Relaxed structures: HfC

Films of HfC with (001) faces were cut to different thicknesses. Each has the bulk's composition, and bare surfaces. The in-plane lattice was held at the bulk's, and all atoms relaxed.

The (001) surface of HfC (Fm-3m), 7.0 Å film, relaxed in PBEsol (Quantum ESPRESSO):
6
Lattice="3.2594 0 0 0 3.2594 0 0 0 17.6339" pbc="T T F"
C 0 0 6.521
Hf 1.63 1.63 6.597
Hf 0 0 8.817
C 1.63 1.63 8.817
Hf 1.63 1.63 11.037
C 0 0 11.113

The (001) surface of HfC (Fm-3m), 9.3 Å film, relaxed in PBEsol (Quantum ESPRESSO):
8
Lattice="3.2594 0 0 0 3.2594 0 0 0 19.9508" pbc="T T F"
C 0 0 6.509
Hf 1.63 1.63 6.602
Hf 0 0 8.842
C 1.63 1.63 8.817
C 0 0 11.134
Hf 1.63 1.63 11.108
Hf 0 0 13.349
C 1.63 1.63 13.442

The (001) surface of HfC (Fm-3m), 11.6 Å film, relaxed in PBEsol (Quantum ESPRESSO):
10
Lattice="3.2594 0 0 0 3.2594 0 0 0 22.2677" pbc="T T F"
C 0 0 6.509
Hf 1.63 1.63 6.601
Hf 0 0 8.849
C 1.63 1.63 8.812
C 0 0 11.134
Hf 1.63 1.63 11.134
Hf 0 0 13.419
C 1.63 1.63 13.456
Hf 1.63 1.63 15.667
C 0 0 15.759

The (001) surface of HfC (Fm-3m), 13.9 Å film, relaxed in PBEsol (Quantum ESPRESSO):
12
Lattice="3.2594 0 0 0 3.2594 0 0 0 24.5846" pbc="T T F"
C 0 0 6.518
Hf 1.63 1.63 6.611
C 1.63 1.63 8.818
Hf 0 0 8.858
C 0 0 11.13
Hf 1.63 1.63 11.143
Hf 0 0 13.441
C 1.63 1.63 13.455
Hf 1.63 1.63 15.726
C 0 0 15.767
Hf 0 0 17.973
C 1.63 1.63 18.066
